Relaxed structures: La3AgSiS7

In La3AgSiS7, a fraction x of the Si atoms was replaced by Ge. Every composition used one cell of 24 atoms with 2 of these sites, and the atoms and the lattice relaxed.

La3AgSiS7 (P63), relaxed in SCAN (VASP):
{"group": "P6_3", "cell": {"a": 10.46, "c": 5.82}, "sites": [["Ag", "2a", 0, 0, 0.4258], ["La", "6c", 0.1221, 0.7626, 0.3833], ["S", "2b", "1/3", "2/3", 0.1545], ["S", "6c", 0.0878, 0.8241, 0.896], ["S", "6c", 0.1188, 0.5261, 0.655], ["Si", "2b", "1/3", "2/3", 0.794]]}

La6Ag2SiGeS14 (P3), relaxed in PBEsol (VASP):
{"group": "P3", "cell": {"a": 10.32, "c": 5.781}, "sites": [["Ag", "1a", 0, 0, 0.0748], ["Ag", "1a", 0, 0, 0.5747], ["Ge", "1b", "1/3", "2/3", 0.7004], ["La", "3d", 0.1233, 0.3583, 0.1172], ["La", "3d", 0.36, 0.235, 0.6176], ["S", "1b", "1/3", "2/3", 0.322], ["S", "1c", "2/3", "1/3", 0.8385], ["S", "3d", 0.0914, 0.2663, 0.6044], ["S", "3d", 0.1071, 0.5874, 0.8533], ["S", "3d", 0.2656, 0.1747, 0.1049], ["S", "3d", 0.5251, 0.1152, 0.3466], ["Si", "1c", "2/3", "1/3", 0.2037]]}

La6Ag2SiGeS14 (P3), relaxed in SCAN (VASP):
{"group": "P3", "cell": {"a": 10.466, "c": 5.847}, "sites": [["Ag", "1b", "1/3", "2/3", 0.4256], ["Ag", "1b", "1/3", "2/3", 0.9256], ["Ge", "1a", 0, 0, 0.299], ["La", "3d", 0.0977, 0.3085, 0.8833], ["La", "3d", 0.4576, 0.4307, 0.3826], ["S", "1a", 0, 0, 0.6727], ["S", "1c", "2/3", "1/3", 0.1531], ["S", "3d", 0.0699, 0.5772, 0.8959], ["S", "3d", 0.1589, 0.4025, 0.3964], ["S", "3d", 0.2235, 0.1447, 0.1492], ["S", "3d", 0.4523, 0.1936, 0.6541], ["Si", "1c", "2/3", "1/3", 0.7936]]}

La3AgGeS7 (P63), relaxed in PBEsol (VASP):
{"group": "P6_3", "cell": {"a": 10.324, "c": 5.807}, "sites": [["Ag", "2a", 0, 0, 0.0735], ["Ge", "2b", "1/3", "2/3", 0.7007], ["La", "6c", 0.1252, 0.3589, 0.1175], ["S", "2b", "1/3", "2/3", 0.3235], ["S", "6c", 0.0927, 0.2663, 0.6039], ["S", "6c", 0.1072, 0.5867, 0.8537]]}

La3AgGeS7 (P63), relaxed in SCAN (VASP):
{"group": "P6_3", "cell": {"a": 10.466, "c": 5.888}, "sites": [["Ag", "2a", 0, 0, 0.0778], ["Ge", "2b", "1/3", "2/3", 0.7025], ["La", "6c", 0.1246, 0.3588, 0.1166], ["S", "2b", "1/3", "2/3", 0.3306], ["S", "6c", 0.0915, 0.2644, 0.6006], ["S", "6c", 0.1101, 0.5877, 0.8535]]}
